Relaxed structures: YCoGa5

One point defect at a time was put into YCoGa5: Co vacancy; Co-on-Ga antisite (12-fold site); Y vacancy. The perfect cell has 28 atoms. Its lattice was held, and the atoms relaxed.

A neutral Co vacancy in YCoGa5 (P4/mmm), 28-atom cell, relaxed in PBE:
{"group": "I4/mmm", "cell": {"a": 8.457, "c": 13.667}, "sites": [["Co", "2a", 0, 0, 0], ["Co", "4c", 0, 0.5, 0], ["Ga", "8f", 0.25, 0.25, 0.25], ["Ga", "16n", 0, 0.244, 0.4065], ["Ga", "16n", 0, 0.251, 0.0946], ["Y", "4d", 0, 0.5, 0.25], ["Y", "4e", 0, 0, 0.2488]]}

A neutral Co-on-Ga antisite (12-fold site) in YCoGa5 (P4/mmm), 28-atom cell, spin-polarized, relaxed in PBE:
{"group": "I4/mmm", "cell": {"a": 8.457, "c": 13.667}, "sites": [["Co", "2b", 0, 0, 0.5], ["Co", "8f", 0.25, 0.25, 0.25], ["Ga", "2a", 0, 0, 0], ["Ga", "4c", 0, 0.5, 0], ["Ga", "16n", 0, 0.2336, 0.3494], ["Ga", "16n", 0, 0.2566, 0.1583], ["Y", "8h", 0.2476, 0.2476, 0]]}

A neutral Y vacancy in YCoGa5 (P4/mmm), 28-atom cell, relaxed in PBE:
{"group": "I4/mmm", "cell": {"a": 8.457, "c": 13.667}, "sites": [["Co", "4d", 0, 0.5, 0.25], ["Co", "4e", 0, 0, 0.2568], ["Ga", "8h", 0.2358, 0.2358, 0], ["Ga", "16n", 0, 0.2386, 0.1508], ["Ga", "16n", 0, 0.2539, 0.3432], ["Y", "2b", 0, 0, 0.5], ["Y", "4c", 0, 0.5, 0]]}

A neutral Y vacancy in YCoGa5 (P4/mmm), 28-atom cell, relaxed in r2SCAN:
{"group": "I4/mmm", "cell": {"a": 8.374, "c": 13.527}, "sites": [["Co", "4d", 0, 0.5, 0.25], ["Co", "4e", 0, 0, 0.2573], ["Ga", "8h", 0.2339, 0.2339, 0], ["Ga", "16n", 0, 0.2375, 0.1507], ["Ga", "16n", 0, 0.2545, 0.3423], ["Y", "2b", 0, 0, 0.5], ["Y", "4c", 0, 0.5, 0]]}
